Relaxed structures from a DFT study of interstitial Ti in Te (P3121)

They can include metastable forms and reference structures, such as a clean host or a free molecule. Learned potentials proposed many of the starting structures, and made any amorphous part.

A periodic cell (Te117Ti, charge -2), relaxed in r2SCAN+rVV10:
118
Lattice="11.1806 11.6192 5.9455 -11.1806 11.6192 -5.9455 -6.7084 11.6192 11.8911" pbc="T T T"
Te -10.154 11.559 -3.996
Te -9.595 16.589 -2.071
Te -5.078 8.785 -1.98
Te -7.287 12.629 -2.027
Te -5.16 16.563 -1.997
Te -9.781 14.217 -0.5
Te -5.084 6.742 0.02
Te -0.615 6.762 -0.027
Te -7.303 10.611 0.011
Te -2.833 10.639 -0.007
Te -0.576 14.495 -0.027
Te -7.414 18.196 0.012
Te -2.896 18.292 -0.032
Te -0.711 22.138 -0.05
Te -5.087 14.489 0.051
Te -12.338 15.859 1.686
Te 3.36 3.842 1.943
Te -1.104 3.86 1.944
Te 1.198 7.807 1.937
Te 3.53 11.569 1.905
Te -1.026 11.707 1.942
Te -3.374 23.093 1.942
Te -3.298 7.807 1.981
Te -5.557 11.666 2.005
Te -3.231 15.503 1.996
Te 1.227 15.502 1.963
Te -5.57 19.289 1.96
Te -1.127 19.325 1.957
Te -14.474 19.428 1.984
Te -10.023 19.396 1.957
Te 3.381 19.389 2.011
Ti -10.125 14.434 2.095
Te -7.666 15.585 2.125
Te -0.981 24.054 3.823
Te -2.91 4.894 3.88
Te 3.781 8.634 3.929
Te -0.599 8.92 3.881
Te 1.688 12.637 3.901
Te -2.809 12.702 3.945
Te -7.365 20.306 3.943
Te -5.145 24.165 3.949
Te -5.087 8.835 3.969
Te 6.028 12.567 3.957
Te -7.318 12.722 3.995
Te -9.59 16.416 4.011
Te -0.55 16.519 3.966
Te 3.846 16.538 3.984
Te -2.958 20.289 3.958
Te -11.797 20.402 3.952
Te 1.572 20.41 3.983
Te -4.87 16.559 4.057
Te -0.648 6.844 5.836
Te -0.831 22.078 5.805
Te -3 26.017 5.753
Te 5.96 10.465 5.871
Te -2.824 10.625 5.93
Te 1.61 10.582 5.878
Te 8.285 14.409 5.943
Te 3.828 14.451 5.937
Te -11.867 18.344 5.948
Te -9.521 22.19 5.93
Te -5.123 22.155 5.935
Te -7.295 26.105 5.946
Te -7.318 10.598 5.961
Te -5.012 14.465 5.983
Te -0.573 14.472 5.958
Te -7.288 18.312 5.976
Te -2.832 18.254 5.983
Te 1.621 18.371 5.991
Te -14.021 22.208 5.968
Te -9.584 14.306 6.078
Te 1.119 23.254 7.801
Te -5.544 11.623 7.936
Te -1.027 11.631 7.92
Te 3.425 11.572 7.891
Te 1.206 15.499 7.945
Te 5.624 15.483 7.914
Te -10.029 19.354 7.921
Te -12.177 23.221 7.913
Te -7.746 23.262 7.915
Te -3.251 23.303 7.896
Te -10.028 27.139 7.939
Te -5.473 27.148 7.908
Te -7.811 15.427 7.989
Te -3.23 15.477 7.971
Te -5.51 19.38 7.95
Te -1.062 19.395 7.963
Te 3.347 19.437 7.997
Te -0.551 24.511 9.649
Te -7.361 12.624 9.903
Te -2.812 12.632 9.919
Te 1.666 12.62 9.894
Te -9.589 16.497 9.948
Te -5.078 16.494 9.903
Te -0.585 16.528 9.925
Te 3.873 16.541 9.907
Te -7.323 20.426 9.891
Te -9.551 24.307 9.896
Te -5.043 24.312 9.87
Te -7.288 28.174 9.886
Te -5.101 32.036 9.924
Te -2.843 20.402 9.951
Te 1.548 20.448 10.033
Te -2.861 28.242 9.983
Te -5.046 22.243 11.848
Te -5.13 14.415 11.869
Te -0.592 14.449 11.896
Te -2.91 18.223 11.879
Te 1.613 18.318 11.923
Te 6.104 18.385 11.889
Te -2.791 26.125 11.856
Te -5.126 29.985 11.921
Te -0.7 22.015 12.006
Te -1.151 19.158 13.906
Te 3.394 19.372 13.885
Te 1.08 23.116 13.856
Te -1.064 27.127 13.896
Te 1.548 20.384 15.833

A periodic cell (Te117Ti, charge -4), relaxed in r2SCAN+rVV10:
118
Lattice="11.1806 11.6192 5.9455 -11.1806 11.6192 -5.9455 -6.7084 11.6192 11.8911" pbc="T T T"
Te -9.681 11.622 -3.949
Te -9.512 16.581 -1.938
Te -4.764 16.574 -1.863
Te -5.162 8.775 -1.827
Te -7.033 12.996 -1.734
Te -0.777 21.857 -0.143
Te -0.537 6.69 0.026
Te -2.742 10.622 0.035
Te -9.515 14.502 0.024
Te -2.833 18.159 0.015
Te -11.77 18.347 0.018
Te -7.3 18.34 0.026
Te -5.051 6.605 0.078
Te -7.406 10.257 0.098
Te -4.971 14.418 0.106
Te -0.447 14.454 0.078
Te -5.602 11.515 1.94
Te -0.891 3.797 1.953
Te -3.263 7.727 2.004
Te 1.28 7.75 1.985
Te -0.961 11.64 2.019
Te 3.531 11.615 1.976
Te -12.173 15.523 1.997
Te -7.741 15.525 2.036
Te -14.559 19.365 1.988
Te -10.023 19.396 2.029
Te -5.518 19.379 2.024
Te -0.96 19.409 1.998
Te 3.48 19.387 2.018
Te -3.175 23.195 1.958
Te 1.342 15.537 2.086
Te -3.176 15.571 2.075
Te 3.709 4.255 2.151
Te -2.705 4.869 3.938
Te -5.099 8.72 3.94
Te -2.809 12.661 3.923
Te -2.786 20.418 3.932
Te -0.522 8.775 3.968
Te 3.95 8.764 3.97
Te -7.339 12.537 3.957
Te 1.746 12.65 3.974
Te 6.181 12.606 3.97
Te -9.533 16.531 4.024
Te -5.07 16.566 3.979
Te -0.476 16.578 4
Te 3.966 16.559 4.019
Te -7.305 20.416 4.01
Te 1.772 20.431 4.001
Te -11.797 20.464 4.007
Te -4.977 24.252 3.964
Te -0.397 24.259 3.957
Te -2.9 10.534 5.846
Te -14.062 22.527 5.798
Te -0.614 14.425 5.918
Te -5.109 14.466 5.892
Te -2.83 18.345 5.895
Te -0.513 22.204 5.925
Te -2.755 26.087 5.937
Te 1.694 10.588 5.969
Te 6.142 10.57 5.966
Te 3.929 14.437 5.987
Te 8.416 14.409 5.963
Te -9.495 14.456 5.986
Te 1.62 18.166 5.971
Te -11.756 18.398 5.995
Te -7.276 18.351 5.996
Te -4.993 22.204 5.964
Te -7.266 26.032 6.017
Te -9.551 22.233 6.062
Ti -14.079 24.801 7.461
Te -5.627 11.473 7.835
Te -1.174 11.597 7.825
Te -3.33 15.544 7.868
Te -1.013 19.285 7.908
Te 1.292 23.143 7.921
Te -3.167 23.256 7.921
Te 3.4 11.634 8
Te 1.071 15.403 7.976
Te 5.697 15.416 7.982
Te -7.687 15.469 7.979
Te 3.371 19.121 7.974
Te -10.033 19.416 8.037
Te -5.449 19.357 7.962
Te -7.65 23.243 7.983
Te -5.407 27.094 7.95
Te -9.759 27.096 8.165
Te -12.074 23.223 8.403
Te -3.152 12.685 9.602
Te -7.495 12.309 9.815
Te -0.779 16.386 9.927
Te 3.86 16.458 9.925
Te 1.523 20.135 9.911
Te -2.825 20.318 9.856
Te -7.238 20.373 9.947
Te -0.529 24.235 9.881
Te -4.942 24.269 9.914
Te -2.778 28.185 9.932
Te -5.256 31.944 9.9
Te 1.556 12.637 9.978
Te -5.046 16.358 9.971
Te -9.48 16.491 9.955
Te -9.244 24.4 10.032
Te -7.111 28.133 9.995
Te -5.15 14.044 11.769
Te 3.722 22.022 11.794
Te -0.635 22.166 11.828
Te 1.521 18.075 11.91
Te -2.87 18.264 11.86
Te 6.094 18.275 11.875
Te -4.994 22.201 11.898
Te -2.753 26.121 11.916
Te -5.053 29.922 11.916
Te -0.716 14.323 11.986
Te 3.357 19.226 13.848
Te -0.951 19.361 13.893
Te 1.247 23.145 13.859
Te -0.966 27.138 13.916
Te 1.523 20.207 15.799

A periodic cell (Te117Ti, charge -3, atomic moments summing to 0.6 μB), relaxed in r2SCAN+rVV10:
118
Lattice="11.1806 11.6192 5.9455 -11.1806 11.6192 -5.9455 -6.7084 11.6192 11.8911" pbc="T T T"
Te -9.692 11.617 -3.962
Te -5.136 8.761 -1.857
Te -9.541 16.569 -1.926
Te -4.816 16.576 -1.871
Te -7.05 12.98 -1.707
Te -0.787 21.905 -0.169
Te -0.552 6.688 0.015
Te -2.742 10.631 0.032
Te -9.542 14.502 0.037
Te -2.833 18.209 0.007
Te -11.778 18.346 0.011
Te -7.302 18.351 0.027
Te -5.056 6.624 0.062
Te -7.394 10.355 0.1
Te -4.921 14.485 0.129
Te -0.468 14.458 0.063
Te -0.908 3.795 1.942
Te -3.174 23.201 1.947
Te -3.265 7.741 1.995
Te 1.265 7.737 1.976
Te -5.597 11.536 1.969
Te -0.958 11.636 2.018
Te 3.516 11.613 1.967
Te -12.209 15.525 1.99
Te -7.748 15.528 2.03
Te -14.553 19.378 1.99
Te -10.022 19.397 2.016
Te -5.517 19.395 2.02
Te -0.989 19.415 1.982
Te 3.459 19.402 1.986
Te 3.655 4.225 2.147
Te 1.322 15.541 2.065
Te -3.146 15.591 2.087
Te -2.715 4.869 3.928
Te -5.098 8.731 3.947
Te -2.811 12.655 3.928
Te -2.796 20.425 3.935
Te -0.4 24.257 3.948
Te -0.532 8.77 3.958
Te 3.941 8.764 3.97
Te -7.342 12.565 3.97
Te 1.731 12.645 3.968
Te 6.165 12.616 3.961
Te -9.539 16.532 4.011
Te -5.067 16.576 3.974
Te -0.483 16.586 3.996
Te 3.958 16.558 4.003
Te -7.309 20.421 4.004
Te 1.73 20.432 3.967
Te -11.792 20.458 3.993
Te -4.978 24.25 3.951
Te -2.889 10.54 5.849
Te -14.028 22.551 5.786
Te -0.603 14.45 5.922
Te 8.4 14.412 5.949
Te -5.102 14.483 5.895
Te 1.625 18.237 5.945
Te -2.839 18.349 5.898
Te -0.524 22.212 5.923
Te -2.773 26.083 5.925
Te 1.687 10.585 5.953
Te 6.136 10.58 5.956
Te -9.497 14.469 5.978
Te 3.917 14.458 5.967
Te -11.766 18.395 5.977
Te -7.285 18.356 5.983
Te -9.559 22.24 6.042
Te -5.006 22.208 5.953
Te -7.287 26.043 5.978
Ti -14.108 24.79 7.478
Te -5.617 11.502 7.836
Te -1.148 11.607 7.812
Te -3.328 15.566 7.866
Te 3.389 19.21 7.949
Te -1.025 19.307 7.901
Te 1.257 23.186 7.927
Te -3.186 23.253 7.918
Te -5.452 27.094 7.925
Te 3.413 11.643 7.971
Te 1.088 15.448 7.965
Te 5.694 15.441 7.966
Te -7.686 15.475 7.974
Te -10.029 19.408 8.007
Te -5.463 19.368 7.953
Te -7.652 23.243 7.964
Te -9.851 27.104 8.093
Te -12.074 23.264 8.394
Te -3.094 12.715 9.591
Te -7.493 12.347 9.807
Te -0.76 16.432 9.921
Te -9.488 16.49 9.94
Te 3.865 16.48 9.912
Te 1.536 20.216 9.894
Te -2.83 20.329 9.86
Te -7.253 20.374 9.937
Te -4.964 24.27 9.911
Te -0.558 24.253 9.89
Te -2.813 28.188 9.923
Te -5.254 31.975 9.896
Te 1.58 12.631 9.953
Te -5.057 16.369 9.964
Te -9.242 24.386 10.028
Te -7.185 28.12 9.955
Te -5.158 14.055 11.745
Te 3.736 22.052 11.807
Te -0.632 22.181 11.834
Te 1.528 18.149 11.874
Te -2.861 18.292 11.856
Te 6.097 18.287 11.879
Te -5.007 22.204 11.89
Te -2.778 26.124 11.907
Te -5.07 29.954 11.9
Te -0.707 14.346 11.966
Te 3.36 19.251 13.836
Te -0.94 19.36 13.908
Te 1.239 23.17 13.859
Te -0.981 27.136 13.899
Te 1.522 20.241 15.786

A periodic cell (Te117Ti, charge -1, atomic moments summing to 0.7 μB), relaxed in r2SCAN+rVV10:
118
Lattice="11.1806 11.6192 5.9455 -11.1806 11.6192 -5.9455 -6.7084 11.6192 11.8911" pbc="T T T"
Te -9.975 11.573 -3.937
Te -5.057 8.683 -1.953
Te -7.312 12.596 -1.988
Te -5.064 16.496 -1.974
Te -9.53 16.495 -1.943
Te -0.945 14.479 -0.446
Te -5.02 6.621 0.045
Te -0.558 6.62 0.039
Te -2.859 10.449 -0.039
Te -7.302 10.549 -0.002
Te -9.516 14.411 0.038
Te -5.093 14.424 -0.006
Te -11.798 18.268 0.042
Te -2.823 18.357 -0.016
Te -0.601 22.185 0.022
Te -7.294 18.311 0.052
Te -0.949 11.602 1.896
Te -3.231 15.456 1.94
Te -0.995 3.846 2.046
Te 3.442 3.843 2.015
Te -3.225 7.758 2.026
Te -5.505 11.646 1.956
Te -12.267 15.459 1.997
Te -7.737 15.504 1.997
Te -10.032 19.307 2.038
Te -1.032 19.342 1.989
Te 3.408 19.322 2.005
Te -14.508 19.381 1.986
Te -5.493 19.356 2.018
Te -3.268 23.239 2.015
Te 1.236 7.548 2.092
Te 3.367 11.701 2.114
Te 1.546 15.427 2.077
Te -5.052 8.847 3.907
Te -7.27 12.691 3.931
Te -2.777 12.675 3.899
Te -0.498 16.372 3.872
Te -2.799 4.892 4.004
Te -0.511 8.694 4.007
Te 3.897 8.755 4.023
Te 6.173 12.711 4.011
Te -9.53 16.508 3.987
Te -4.995 16.494 3.953
Te -11.901 20.251 3.972
Te 1.628 20.341 3.988
Te -7.294 20.352 3.993
Te -2.812 20.365 3.984
Te -9.59 24.191 3.997
Te -0.566 24.223 4.011
Te -5.064 24.262 3.995
Te 1.597 12.702 4.12
Te 4.161 16.571 4.095
Te -9.722 22.006 5.848
Te -7.303 10.612 5.92
Te -2.83 10.603 5.885
Te -5.031 14.428 5.936
Te -2.815 18.28 5.938
Te -14.11 22.135 5.91
Te -7.304 26.166 5.931
Te 1.615 10.54 6.009
Te 6.12 10.597 5.978
Te -9.503 14.444 5.974
Te -0.6 14.421 5.964
Te 8.418 14.448 5.998
Te 3.978 14.473 6.029
Te -11.825 18.191 5.995
Te -7.274 18.28 5.965
Te 1.616 18.257 5.951
Te -5.089 22.213 5.996
Te -0.604 22.16 6
Te -2.859 26.027 5.971
Te -7.977 23.065 7.822
Te -5.523 27.411 7.828
Te -5.504 11.616 7.914
Te -1.076 11.577 7.928
Te -7.661 15.465 7.937
Te -3.266 15.469 7.942
Te -10.001 19.293 7.929
Te -5.485 19.321 7.948
Te -1.064 19.337 7.934
Te 3.395 19.345 7.923
Te -12.267 23.121 7.905
Te -10.006 27.102 7.93
Te 3.393 11.595 7.972
Te 1.177 15.462 7.96
Te 5.742 15.509 8.009
Te 1.186 23.201 7.952
Te -3.47 23.328 8.03
Te -5.679 24.539 9.582
Te -7.301 28.436 9.748
Te -9.786 23.996 9.803
Te -7.269 12.632 9.922
Te -2.861 12.607 9.907
Te -5.035 16.503 9.939
Te -0.598 16.492 9.949
Te 3.868 16.573 9.9
Te -7.264 20.33 9.937
Te -2.827 20.407 9.914
Te 1.624 20.42 9.891
Te -0.603 24.253 9.928
Te -2.909 28.107 9.888
Te -5.114 31.985 9.923
Te -9.388 16.533 9.963
Te -2.89 25.981 11.822
Te -5.053 14.434 11.93
Te -0.613 14.409 11.924
Te -2.809 18.324 11.908
Te 1.635 18.377 11.889
Te 6.069 18.386 11.86
Te -0.592 22.211 11.919
Te -5.095 29.876 11.916
Te -5.014 22.148 12.052
Ti -5.403 24.814 12.199
Te 3.412 19.521 13.842
Te -1.047 19.376 13.903
Te 1.197 23.255 13.894
Te -0.808 27.145 14.088
Te 1.611 20.471 15.87

A periodic cell (Te117Ti, charge +1, atomic moments summing to 0.8 μB), relaxed in r2SCAN+rVV10:
118
Lattice="11.1806 11.6192 5.9455 -11.1806 11.6192 -5.9455 -6.7084 11.6192 11.8911" pbc="T T T"
Te -9.979 11.62 -3.965
Te -5.071 8.787 -1.982
Te -7.296 12.642 -1.987
Te -9.544 16.527 -2.012
Te -5.079 16.521 -1.968
Te -5.088 6.707 -0.011
Te -0.609 6.721 -0.027
Te -7.311 10.577 0.002
Te -2.845 10.583 -0.008
Te -9.571 14.474 -0.009
Te -5.113 14.455 0.026
Te -0.621 14.461 -0.007
Te -7.263 18.268 0.006
Te -2.813 18.327 0.01
Te -0.577 22.188 0.002
Te -10.074 19.304 1.847
Te -1.052 3.87 1.939
Te 1.184 7.742 1.94
Te -7.773 15.464 1.95
Te 3.432 3.863 1.972
Te -3.306 7.738 1.965
Te 3.396 11.513 1.998
Te -5.533 11.6 1.996
Te -1.071 11.642 1.964
Te -12.277 15.401 2.046
Te -3.304 15.514 1.99
Te 1.17 15.473 1.986
Te -5.51 19.309 1.996
Te -14.35 19.376 1.981
Te -1.043 19.394 1.98
Te 3.384 19.375 2.042
Te -3.255 23.234 1.986
Ti -11.813 17.885 3.678
Te -11.718 20.558 3.795
Te -2.871 4.919 3.898
Te -0.619 8.841 3.871
Te -2.865 12.725 3.933
Te -0.595 16.583 3.94
Te 3.891 8.743 3.981
Te -5.059 8.754 3.987
Te -7.303 12.628 3.984
Te 6.062 12.597 4.004
Te 1.623 12.673 3.954
Te 3.844 16.439 4.007
Te -5.08 16.536 3.978
Te -7.301 20.362 3.964
Te -2.827 20.42 3.961
Te 1.597 20.447 3.99
Te -5.033 24.287 3.978
Te -0.579 24.285 3.955
Te -9.421 16.5 4.139
Te -0.68 6.738 5.762
Te 1.637 10.638 5.927
Te -2.811 10.687 5.912
Te -0.623 14.503 5.925
Te 8.329 14.455 5.933
Te -2.819 18.344 5.948
Te 1.629 18.342 5.938
Te -13.961 22.213 5.904
Te -9.547 22.197 5.938
Te -7.355 26.059 5.92
Te -2.893 26.102 5.865
Te 6.135 10.513 6.011
Te -7.292 10.566 5.967
Te 3.846 14.393 5.994
Te -5.069 14.467 5.957
Te -7.258 18.357 5.996
Te -5.052 22.208 5.963
Te -0.606 22.229 5.961
Te -9.576 14.309 6.066
Te -11.961 18.061 6.308
Te -1.067 11.851 7.842
Te -5.508 11.619 7.935
Te 3.415 11.594 7.935
Te -3.298 15.523 7.933
Te 1.18 15.517 7.921
Te 5.634 15.484 7.933
Te -9.986 19.394 7.936
Te -1.024 19.379 7.927
Te 3.421 19.364 7.926
Te -12.21 23.244 7.913
Te -7.772 23.237 7.93
Te -3.275 23.241 7.936
Te 1.195 23.226 7.942
Te -10.005 27.105 7.936
Te -5.589 27.094 7.89
Te -7.79 15.454 7.961
Te -5.471 19.402 7.951
Te -7.295 12.638 9.918
Te -2.837 12.717 9.887
Te 1.636 12.671 9.903
Te -9.57 16.532 9.914
Te -5.083 16.546 9.912
Te -0.592 16.545 9.909
Te 3.854 16.536 9.908
Te -7.31 20.424 9.896
Te -2.805 20.393 9.923
Te 1.652 20.387 9.918
Te -9.549 24.272 9.908
Te -5.076 24.262 9.916
Te -7.32 28.145 9.904
Te -4.985 31.982 9.915
Te -0.583 24.2 9.959
Te -2.918 27.952 10.026
Te -5.075 14.465 11.888
Te -0.596 14.463 11.886
Te -2.822 18.319 11.903
Te 1.653 18.322 11.904
Te 6.147 18.313 11.898
Te -0.589 22.125 11.923
Te -5.107 22.161 11.872
Te -5.03 29.931 11.9
Te -2.853 25.799 12.068
Te -1.03 19.327 13.889
Te 3.445 19.358 13.876
Te 1.184 23.215 13.896
Te -1.1 26.806 14.02
Te 1.654 20.388 15.863

A periodic cell (Te117Ti, charge +3, atomic moments summing to 0.7 μB), relaxed in r2SCAN+rVV10:
118
Lattice="11.1806 11.6192 5.9455 -11.1806 11.6192 -5.9455 -6.7084 11.6192 11.8911" pbc="T T T"
Te -9.887 11.671 -3.965
Te -5.09 8.68 -1.954
Te -5.12 16.47 -1.96
Te -7.437 12.63 -1.782
Te -9.668 16.53 -1.834
Te -5.091 6.645 0.036
Te -0.584 6.708 -0.02
Te -2.844 10.539 0.012
Te -5.097 14.415 0.038
Te -0.632 14.422 -0.007
Te -11.72 18.27 -0.032
Te -7.301 18.314 0.02
Te -2.844 18.357 0
Te -0.5 22.28 -0.021
Te -7.343 10.514 0.103
Te -9.592 14.45 0.098
Te -1.139 3.887 2.026
Te 3.372 3.946 1.956
Te -3.305 7.723 2
Te 1.215 7.715 1.957
Te -5.531 11.593 2.029
Te -1.031 11.576 1.969
Te 3.404 11.601 1.999
Te -12.27 15.485 2.011
Te -7.755 15.49 2.035
Te -3.287 15.487 1.969
Te 1.157 15.479 1.963
Te 3.407 19.237 2.033
Te -14.449 19.34 1.983
Te -9.921 19.312 1.976
Te -5.496 19.35 1.991
Te -1.052 19.384 1.975
Te -3.277 23.23 1.979
Te -0.567 8.75 3.923
Te -2.815 12.641 3.938
Te -5.067 16.544 3.935
Te -0.635 16.562 3.927
Te -11.729 20.328 3.944
Te -2.836 20.442 3.924
Te -5.082 24.259 3.949
Te -0.575 24.337 3.95
Te -2.902 4.916 4
Te -5.079 8.768 3.985
Te 3.869 8.757 3.975
Te -7.323 12.645 3.991
Te 1.609 12.663 3.96
Te 6.087 12.656 3.978
Te -9.56 16.507 4.002
Te 3.822 16.503 3.978
Te -7.307 20.378 3.961
Te 1.641 20.362 3.978
Te -2.754 10.575 5.906
Te 6.117 10.57 5.948
Te -5.104 14.461 5.899
Te -0.608 14.483 5.895
Te -11.786 18.293 5.947
Te -7.334 18.311 5.937
Te -2.856 18.346 5.929
Te -5.076 22.201 5.938
Te -0.573 22.269 5.916
Te -7.316 26.059 5.941
Te 1.61 10.564 5.961
Te -9.586 14.423 5.97
Te 3.84 14.433 5.963
Te 8.323 14.45 5.95
Te 1.595 18.304 5.952
Te -13.981 22.143 6.02
Te -9.57 22.182 5.958
Te -2.856 26.059 5.96
Ti -14.013 24.838 6.21
Te -0.843 11.584 7.756
Te -3.291 15.611 7.818
Te -5.567 11.604 7.864
Te 3.472 11.57 7.935
Te -7.8 15.495 7.921
Te 1.163 15.533 7.88
Te 5.618 15.486 7.932
Te -10.009 19.335 7.934
Te 3.387 19.338 7.948
Te -5.552 19.404 7.912
Te -1.06 19.384 7.925
Te -7.784 23.216 7.934
Te -3.3 23.24 7.929
Te -5.553 27.087 7.92
Te -12.354 23.347 8.045
Te 1.171 23.253 7.955
Te -9.978 27.123 8.012
Te -2.891 12.863 9.507
Te -5.07 16.765 9.75
Te -0.636 16.712 9.767
Te 1.685 12.585 9.885
Te -7.273 12.703 9.879
Te -9.568 16.514 9.909
Te 3.84 16.518 9.919
Te -7.342 20.42 9.918
Te 1.601 20.402 9.914
Te -2.847 20.473 9.918
Te -9.541 24.243 9.94
Te -5.089 24.271 9.91
Te -0.635 24.297 9.929
Te -7.385 28.111 9.887
Te -2.878 28.143 9.935
Te -5.018 32.042 9.925
Te -0.427 14.527 11.725
Te -5.17 14.671 11.808
Te 1.617 18.345 11.91
Te 6.109 18.319 11.91
Te -2.802 18.397 11.88
Te -5.071 22.2 11.89
Te -0.627 22.216 11.905
Te 3.815 22.156 11.882
Te -2.864 26.068 11.906
Te -5.082 29.949 11.89
Te -1.033 19.379 13.882
Te 3.402 19.368 13.88
Te 1.155 23.241 13.89
Te -1.084 27.101 13.89
Te 1.639 20.428 15.866

A periodic cell (Te117Ti, charge +4), relaxed in r2SCAN+rVV10:
118
Lattice="11.1806 11.6192 5.9455 -11.1806 11.6192 -5.9455 -6.7084 11.6192 11.8911" pbc="T T T"
Te -9.993 11.68 -3.908
Te -7.474 15.518 -3.751
Te -5.059 8.757 -1.958
Te -5.071 16.581 -1.992
Te -7.288 12.637 -1.939
Te -9.458 16.514 -1.948
Te -5.06 6.669 0.024
Te -0.585 6.684 -0.001
Te -7.309 10.544 0.017
Te -2.846 10.59 0
Te -9.522 14.443 0.025
Te -5.063 14.463 -0.003
Te -0.591 14.463 0.018
Te -11.762 18.291 -0.02
Te -7.309 18.332 0.001
Te -2.811 18.388 0.004
Te -0.579 22.141 0.066
Te -5.498 11.616 1.942
Te -3.272 15.513 1.949
Te -1.118 3.887 2.035
Te -3.244 7.726 1.992
Te 1.2 7.725 1.974
Te -1.047 11.615 1.965
Te 3.388 11.609 1.982
Te -12.232 15.481 1.975
Te -7.735 15.501 1.985
Te 1.2 15.491 1.996
Te -14.428 19.346 1.973
Te -9.979 19.326 1.977
Te -5.528 19.389 1.976
Te -1.021 19.405 1.992
Te 3.465 19.363 1.997
Te -3.325 23.224 1.994
Te -5.042 8.778 3.943
Te -0.598 8.752 3.949
Te -7.367 12.659 3.857
Te -2.838 12.696 3.931
Te 6.077 12.652 3.946
Te -5.077 16.606 3.887
Te -2.856 20.475 3.943
Te -2.901 4.937 3.988
Te 3.852 8.796 3.962
Te 1.61 12.668 3.959
Te -9.558 16.523 3.951
Te 3.885 16.506 3.967
Te -0.592 16.552 3.97
Te -11.757 20.332 3.965
Te -7.338 20.413 3.958
Te 1.651 20.429 3.978
Te -5.119 24.267 3.971
Te -0.677 24.379 3.997
Te -5.161 14.476 5.79
Te -2.839 10.632 5.944
Te 6.087 10.577 5.94
Te -9.594 14.427 5.91
Te 8.354 14.435 5.943
Te -7.332 18.329 5.924
Te -2.822 18.408 5.916
Te -0.622 22.246 5.937
Te 1.592 10.57 5.95
Te 3.856 14.436 5.961
Te -0.598 14.468 5.951
Te -11.777 18.278 5.958
Te 1.664 18.359 5.992
Te -9.551 22.171 5.957
Te -5.116 22.171 5.951
Te -7.303 26.082 5.968
Te -2.863 26.058 5.958
Te -14.001 21.945 6.174
Te -0.892 11.533 7.8
Te -3.354 15.321 7.833
Te -5.524 11.562 7.885
Te 3.432 11.602 7.939
Te -7.814 15.452 7.89
Te 1.207 15.521 7.924
Te 5.635 15.466 7.931
Te -9.992 19.335 7.938
Te -5.555 19.352 7.906
Te -1.08 19.401 7.931
Te 3.513 19.357 7.917
Te -7.761 23.218 7.924
Te -3.319 23.21 7.924
Te 1.152 23.27 7.909
Te -5.49 27.109 7.943
Te -9.878 27.183 7.926
Te -12.204 23.158 8.007
Ti -4.839 13.646 9.598
Te -7.402 12.572 9.898
Te 1.657 12.63 9.912
Te -5.1 16.382 9.937
Te -9.553 16.512 9.904
Te 3.87 16.53 9.915
Te -0.58 16.561 9.904
Te -7.321 20.386 9.901
Te -2.876 20.43 9.912
Te 1.705 20.474 9.934
Te -9.542 24.282 9.899
Te -5.096 24.268 9.91
Te -0.658 24.324 9.879
Te -2.837 28.135 9.903
Te -7.257 28.172 9.933
Te -5.009 31.995 9.916
Te -2.478 12.492 10.103
Te 3.637 22.098 11.62
Te -0.694 22.22 11.846
Te -0.486 14.535 11.93
Te 6.113 18.342 11.905
Te -2.799 18.36 11.91
Te -5.103 22.195 11.899
Te -2.857 26.054 11.886
Te -5.062 29.922 11.887
Te 1.688 18.336 11.959
Te -5.052 14.281 12.261
Te 1.078 23.22 13.809
Te -1.041 19.408 13.88
Te 3.468 19.402 13.895
Te -1.059 27.082 13.868
Te 1.654 20.46 15.856

A periodic cell (Te54Ti, charge +4), relaxed in r2SCAN+rVV10:
55
Lattice="-13.4167 0 0 -6.7084 -11.6192 0 -6.7084 3.8731 11.8911" pbc="T T T"
Te -18.481 -8.799 0.026
Te -14.032 -8.827 0.004
Te -16.258 -4.964 0.026
Te -7.235 -4.814 0.031
Te -9.646 -1.035 0
Te -0.676 -1.049 0.068
Te -7.652 -7.752 1.922
Te -12.171 -0.057 1.891
Te -3.328 -0.047 1.933
Te -16.676 -7.721 2.017
Te -12.249 -7.734 2.004
Te -14.419 -3.91 1.99
Te -9.992 -3.848 1.967
Te -5.456 -3.797 2.01
Te -7.874 0.006 1.969
Ti -9.417 -9.429 3.449
Te -11.747 -2.872 3.942
Te -5.205 0.95 3.926
Te -18.442 -6.671 3.955
Te -14.007 -6.709 3.983
Te -9.535 -6.653 3.961
Te -16.15 -2.877 3.967
Te -7.242 -2.778 3.979
Te -9.56 1.039 3.963
Te -13.768 0.987 4.098
Te -14.042 -8.834 5.978
Te -18.413 -8.743 6.019
Te -11.746 -4.973 5.958
Te -20.659 -4.892 5.996
Te -16.22 -4.939 5.952
Te -18.517 -1.139 5.958
Te -9.594 -1.102 5.979
Te -23.027 -8.782 6.143
Te -14.045 -1.179 6.108
Te -16.617 -7.7 7.947
Te -14.409 -3.805 7.944
Te -12.125 -0.021 7.927
Te -7.779 -0.022 7.944
Te -16.75 0.125 7.898
Te -12.323 -7.705 8.003
Te -9.958 -3.872 7.955
Te -18.911 -3.804 7.961
Te -20.947 -7.636 8.061
Te -18.52 -6.686 9.845
Te -22.903 -6.628 9.903
Te -20.706 -2.803 9.921
Te -11.742 -2.813 9.891
Te -16.206 -2.681 9.862
Te -9.524 1.011 9.892
Te -18.549 1.117 9.889
Te -13.917 1.133 9.901
Te -14.035 -6.649 9.952
Te -12.009 2.707 11.688
Te -16.261 -4.808 11.839
Te -18.476 -1.023 11.858
